Relaxed structures: CuAlO2

Hydrostatic pressure was applied to CuAlO2. The atoms and the lattice relaxed at each pressure.

CuAlO2 (P63/mmc), at 5 GPa, relaxed in PBEsol (VASP):
{"group": "P6_3/mmc", "cell": {"a": 2.818, "c": 11.235}, "sites": [["Al", "2a", 0, 0, 0], ["Cu", "2c", "1/3", "2/3", 0.25], ["O", "4f", "1/3", "2/3", 0.0859]]}

CuAlO2 (P63/mmc), at 10 GPa, relaxed in PBEsol (VASP):
{"group": "P6_3/mmc", "cell": {"a": 2.789, "c": 11.19}, "sites": [["Al", "2a", 0, 0, 0], ["Cu", "2c", "1/3", "2/3", 0.25], ["O", "4f", "1/3", "2/3", 0.0863]]}

CuAlO2 (P63/mmc), at 15 GPa, relaxed in PBEsol (VASP):
{"group": "P6_3/mmc", "cell": {"a": 2.763, "c": 11.15}, "sites": [["Al", "2a", 0, 0, 0], ["Cu", "2c", "1/3", "2/3", 0.25], ["O", "4f", "1/3", "2/3", 0.0866]]}
